Relaxed structures: CaPt2GeSi

In CaPt2GeSi, every Pt atom was replaced by Ni or Pd. Each began in the structure of CaPt2GeSi, and the atoms and the lattice relaxed within its symmetry.

CaPt2GeSi (P4/nmm), relaxed in PBEsol (our DFT code):
{"group": "P4/nmm", "origin": 2, "cell": {"a": 4.24, "c": 9.915}, "sites": [["Ca", "2c", 0.25, 0.25, 0.7489], ["Ge", "2b", 0.25, 0.75, 0.5], ["Pt", "2a", 0.25, 0.75, 0], ["Pt", "2c", 0.25, 0.25, 0.3613], ["Si", "2c", 0.25, 0.25, 0.1248]]}

CaPt2GeSi (P4/nmm), relaxed in rVV10 (VASP):
{"group": "P4/nmm", "origin": 2, "cell": {"a": 4.336, "c": 10.135}, "sites": [["Ca", "2c", 0.25, 0.25, 0.7504], ["Ge", "2b", 0.25, 0.75, 0.5], ["Pt", "2a", 0.25, 0.75, 0], ["Pt", "2c", 0.25, 0.25, 0.3558], ["Si", "2c", 0.25, 0.25, 0.1221]]}

CaPt2GeSi (P4/nmm), relaxed in MS1 (VASP):
{"group": "P4/nmm", "origin": 2, "cell": {"a": 4.266, "c": 9.858}, "sites": [["Ca", "2c", 0.25, 0.25, 0.7492], ["Ge", "2b", 0.25, 0.75, 0.5], ["Pt", "2a", 0.25, 0.75, 0], ["Pt", "2c", 0.25, 0.25, 0.3634], ["Si", "2c", 0.25, 0.25, 0.1236]]}

CaPt2GeSi (P4/nmm), relaxed in r2SCAN+rVV10 (our DFT code):
{"group": "P4/nmm", "origin": 2, "cell": {"a": 4.258, "c": 9.863}, "sites": [["Ca", "2c", 0.25, 0.25, 0.748], ["Ge", "2b", 0.25, 0.75, 0.5], ["Pt", "2a", 0.25, 0.75, 0], ["Pt", "2c", 0.25, 0.25, 0.3623], ["Si", "2c", 0.25, 0.25, 0.1243]]}

CaPt2GeSi (P4/nmm), relaxed in HSE06 (our DFT code):
{"group": "P4/nmm", "origin": 2, "cell": {"a": 4.279, "c": 9.856}, "sites": [["Ca", "2c", 0.25, 0.25, 0.7474], ["Ge", "2b", 0.25, 0.75, 0.5], ["Pt", "2a", 0.25, 0.75, 0], ["Pt", "2c", 0.25, 0.25, 0.362], ["Si", "2c", 0.25, 0.25, 0.1225]]}

CaPt2GeSi (P4/nmm), relaxed in HISS (our DFT code):
{"group": "P4/nmm", "origin": 2, "cell": {"a": 4.269, "c": 9.811}, "sites": [["Ca", "2c", 0.25, 0.25, 0.7466], ["Ge", "2b", 0.25, 0.75, 0.5], ["Pt", "2a", 0.25, 0.75, 0], ["Pt", "2c", 0.25, 0.25, 0.3629], ["Si", "2c", 0.25, 0.25, 0.1225]]}

CaNi2GeSi (P4/nmm), relaxed in PBEsol (our DFT code):
{"group": "P4/nmm", "origin": 2, "cell": {"a": 4.029, "c": 9.423}, "sites": [["Ca", "2c", 0.25, 0.25, 0.7535], ["Ge", "2b", 0.25, 0.75, 0.5], ["Ni", "2a", 0.25, 0.75, 0], ["Ni", "2c", 0.25, 0.25, 0.3625], ["Si", "2c", 0.25, 0.25, 0.1192]]}

CaNi2GeSi (P4/nmm), relaxed in rVV10 (VASP):
{"group": "P4/nmm", "origin": 2, "cell": {"a": 4.111, "c": 9.578}, "sites": [["Ca", "2c", 0.25, 0.25, 0.7549], ["Ge", "2b", 0.25, 0.75, 0.5], ["Ni", "2a", 0.25, 0.75, 0], ["Ni", "2c", 0.25, 0.25, 0.3594], ["Si", "2c", 0.25, 0.25, 0.1177]]}

CaNi2GeSi (P4/nmm), relaxed in MS1 (VASP):
{"group": "P4/nmm", "origin": 2, "cell": {"a": 4.055, "c": 9.466}, "sites": [["Ca", "2c", 0.25, 0.25, 0.7537], ["Ge", "2b", 0.25, 0.75, 0.5], ["Ni", "2a", 0.25, 0.75, 0], ["Ni", "2c", 0.25, 0.25, 0.3652], ["Si", "2c", 0.25, 0.25, 0.1185]]}

CaNi2GeSi (P4/nmm), relaxed in r2SCAN+rVV10 (our DFT code):
{"group": "P4/nmm", "origin": 2, "cell": {"a": 4.046, "c": 9.395}, "sites": [["Ca", "2c", 0.25, 0.25, 0.7529], ["Ge", "2b", 0.25, 0.75, 0.5], ["Ni", "2a", 0.25, 0.75, 0], ["Ni", "2c", 0.25, 0.25, 0.3634], ["Si", "2c", 0.25, 0.25, 0.1187]]}

CaNi2GeSi (P4/nmm), relaxed in HSE06 (our DFT code):
{"group": "P4/nmm", "origin": 2, "cell": {"a": 4.087, "c": 9.304}, "sites": [["Ca", "2c", 0.25, 0.25, 0.7529], ["Ge", "2b", 0.25, 0.75, 0.5], ["Ni", "2a", 0.25, 0.75, 0], ["Ni", "2c", 0.25, 0.25, 0.3642], ["Si", "2c", 0.25, 0.25, 0.1141]]}

CaNi2GeSi (P4/nmm), relaxed in HISS (our DFT code):
{"group": "P4/nmm", "origin": 2, "cell": {"a": 4.073, "c": 9.252}, "sites": [["Ca", "2c", 0.25, 0.25, 0.7524], ["Ge", "2b", 0.25, 0.75, 0.5], ["Ni", "2a", 0.25, 0.75, 0], ["Ni", "2c", 0.25, 0.25, 0.3643], ["Si", "2c", 0.25, 0.25, 0.1127]]}

CaPd2GeSi (P4/nmm), relaxed in PBEsol (our DFT code):
{"group": "P4/nmm", "origin": 2, "cell": {"a": 4.204, "c": 10.068}, "sites": [["Ca", "2c", 0.25, 0.25, 0.7503], ["Ge", "2b", 0.25, 0.75, 0.5], ["Pd", "2a", 0.25, 0.75, 0], ["Pd", "2c", 0.25, 0.25, 0.357], ["Si", "2c", 0.25, 0.25, 0.1225]]}

CaPd2GeSi (P4/nmm), relaxed in rVV10 (VASP):
{"group": "P4/nmm", "origin": 2, "cell": {"a": 4.283, "c": 10.352}, "sites": [["Ca", "2c", 0.25, 0.25, 0.7524], ["Ge", "2b", 0.25, 0.75, 0.5], ["Pd", "2a", 0.25, 0.75, 0], ["Pd", "2c", 0.25, 0.25, 0.3516], ["Si", "2c", 0.25, 0.25, 0.1207]]}

CaPd2GeSi (P4/nmm), relaxed in MS1 (VASP):
{"group": "P4/nmm", "origin": 2, "cell": {"a": 4.287, "c": 9.828}, "sites": [["Ca", "2c", 0.25, 0.25, 0.7491], ["Ge", "2b", 0.25, 0.75, 0.5], ["Pd", "2a", 0.25, 0.75, 0], ["Pd", "2c", 0.25, 0.25, 0.361], ["Si", "2c", 0.25, 0.25, 0.1188]]}

CaPd2GeSi (P4/nmm), relaxed in r2SCAN+rVV10 (our DFT code):
{"group": "P4/nmm", "origin": 2, "cell": {"a": 4.267, "c": 9.86}, "sites": [["Ca", "2c", 0.25, 0.25, 0.7482], ["Ge", "2b", 0.25, 0.75, 0.5], ["Pd", "2a", 0.25, 0.75, 0], ["Pd", "2c", 0.25, 0.25, 0.359], ["Si", "2c", 0.25, 0.25, 0.12]]}

CaPd2GeSi (P4/nmm), relaxed in HSE06 (our DFT code):
{"group": "P4/nmm", "origin": 2, "cell": {"a": 4.289, "c": 9.872}, "sites": [["Ca", "2c", 0.25, 0.25, 0.7484], ["Ge", "2b", 0.25, 0.75, 0.5], ["Pd", "2a", 0.25, 0.75, 0], ["Pd", "2c", 0.25, 0.25, 0.3574], ["Si", "2c", 0.25, 0.25, 0.1172]]}

CaPd2GeSi (P4/nmm), relaxed in HISS (our DFT code):
{"group": "P4/nmm", "origin": 2, "cell": {"a": 4.282, "c": 9.856}, "sites": [["Ca", "2c", 0.25, 0.25, 0.7479], ["Ge", "2b", 0.25, 0.75, 0.5], ["Pd", "2a", 0.25, 0.75, 0], ["Pd", "2c", 0.25, 0.25, 0.3568], ["Si", "2c", 0.25, 0.25, 0.1165]]}

CaNi2GeSi (P4/nmm), held on the lattice of CaPt2GeSi, relaxed in r2SCAN (our DFT code):
{"group": "P4/nmm", "origin": 2, "cell": {"a": 4.279, "c": 9.87}, "sites": [["Ca", "2c", 0.25, 0.25, 0.7543], ["Ge", "2b", 0.25, 0.75, 0.5], ["Ni", "2a", 0.25, 0.75, 0], ["Ni", "2c", 0.25, 0.25, 0.3698], ["Si", "2c", 0.25, 0.25, 0.1115]]}

CaNi2GeSi (P4/nmm), held on the lattice of CaPt2GeSi, relaxed in PBEsol (our DFT code):
{"group": "P4/nmm", "origin": 2, "cell": {"a": 4.24, "c": 9.915}, "sites": [["Ca", "2c", 0.25, 0.25, 0.7556], ["Ge", "2b", 0.25, 0.75, 0.5], ["Ni", "2a", 0.25, 0.75, 0], ["Ni", "2c", 0.25, 0.25, 0.3673], ["Si", "2c", 0.25, 0.25, 0.1131]]}

CaNi2GeSi (P4/nmm), held on the lattice of CaPt2GeSi, relaxed in rVV10 (VASP):
{"group": "P4/nmm", "origin": 2, "cell": {"a": 4.336, "c": 10.136}, "sites": [["Ca", "2c", 0.25, 0.25, 0.7583], ["Ge", "2b", 0.25, 0.75, 0.5], ["Ni", "2a", 0.25, 0.75, 0], ["Ni", "2c", 0.25, 0.25, 0.362], ["Si", "2c", 0.25, 0.25, 0.1119]]}

CaNi2GeSi (P4/nmm), held on the lattice of CaPt2GeSi, relaxed in MS1 (VASP):
{"group": "P4/nmm", "origin": 2, "cell": {"a": 4.267, "c": 9.853}, "sites": [["Ca", "2c", 0.25, 0.25, 0.7552], ["Ge", "2b", 0.25, 0.75, 0.5], ["Ni", "2a", 0.25, 0.75, 0], ["Ni", "2c", 0.25, 0.25, 0.3716], ["Si", "2c", 0.25, 0.25, 0.111]]}

CaNi2GeSi (P4/nmm), held on the lattice of CaPt2GeSi, relaxed in r2SCAN+rVV10 (our DFT code):
{"group": "P4/nmm", "origin": 2, "cell": {"a": 4.258, "c": 9.864}, "sites": [["Ca", "2c", 0.25, 0.25, 0.7541], ["Ge", "2b", 0.25, 0.75, 0.5], ["Ni", "2a", 0.25, 0.75, 0], ["Ni", "2c", 0.25, 0.25, 0.3691], ["Si", "2c", 0.25, 0.25, 0.1126]]}

CaNi2GeSi (P4/nmm), held on the lattice of CaPt2GeSi, relaxed in HSE06 (our DFT code):
{"group": "P4/nmm", "origin": 2, "cell": {"a": 4.28, "c": 9.854}, "sites": [["Ca", "2c", 0.25, 0.25, 0.7547], ["Ge", "2b", 0.25, 0.75, 0.5], ["Ni", "2a", 0.25, 0.75, 0], ["Ni", "2c", 0.25, 0.25, 0.3751], ["Si", "2c", 0.25, 0.25, 0.1022]]}

CaNi2GeSi (P4/nmm), held on the lattice of CaPt2GeSi, relaxed in HISS (our DFT code):
{"group": "P4/nmm", "origin": 2, "cell": {"a": 4.27, "c": 9.809}, "sites": [["Ca", "2c", 0.25, 0.25, 0.7531], ["Ge", "2b", 0.25, 0.75, 0.5], ["Ni", "2a", 0.25, 0.75, 0], ["Ni", "2c", 0.25, 0.25, 0.3789], ["Si", "2c", 0.25, 0.25, 0.0973]]}
